Monoclinic LaYCrN4 from first principles

The starting structure is a calculated one from the Alexandria database (agm005052280).

VASP relaxed the cell in r2SCAN, with PBE PAW potentials (N, Cr, Y_sv, La), a 520 eV cutoff, Gaussian smearing of 0.02 eV. That geometry also served for the hybrid HSE06 (VASP). A copy was also relaxed with PBEsol (VASP).

Computing times, on virtual CPUs of a shared Intel Xeon server
Method | k-points | One run
r2SCAN (VASP) | 5×4×4 | 2.6 min on 8 CPUs
PBEsol (VASP) | 5×4×4 | 4.7 min on 2 CPUs
OFR2 (VASP) | 5×4×4 | 25 min on 2 CPUs
HSE06 (VASP) | 3×3×2 | 5.9 min on 16 CPUs
One run is the wall time to compute the 14-atom cell from scratch, at fixed geometry with those k-points, plus any analysis of its bands, orbitals and charges, which differs between methods.

The properties listed below are for a state with no moment on Cr.

The crystal is monoclinic (P21/m). Its primitive cell in extended XYZ format, in Å:
14
Lattice="5.5712 0 -0.0099 0 5.5321 0 -2.1483 0 6.5731" pbc="T T T"
N 4.969 4.149 0.398
N -1.546 1.383 6.165
N 3.813 4.149 4.333
N -0.391 1.383 2.231
N 2.081 0.031 1.587
N 1.342 5.501 4.976
N 1.342 2.797 4.976
N 2.081 2.735 1.587
Cr 2.377 4.149 5.328
Cr 1.046 1.383 1.235
Y -0.428 4.149 6.317
Y 3.851 1.383 0.246
La 0.288 4.149 2.835
La 3.135 1.383 3.728

La has 8 N at 2.54 to 2.91 Å; Y has 6 N at 2.35 to 2.60 Å; Cr has 4 N at 1.70 to 1.75 Å.

Property | r2SCAN | HSE06 | PBEsol
Band gap (eV) | 1.57 | 2.34 | 1.28
Formation energy (eV/atom) | −1.328 | n/a | −1.276
Volume per atom (Å³) | 14.46 | n/a | 14.00
Bulk modulus (GPa) | n/a | n/a | 110
Harmonic-mean hole mass (m_e) | 1.60 | n/a | 1.40
Shear modulus (GPa) | n/a | n/a | 32

In r2SCAN the gap is indirect; the valence edge is mainly N p; the conduction edge is mainly Cr d.

At 0 K, PBEsol finds it unstable, with imaginary vibration at the zone centre (down to 67i cm⁻¹).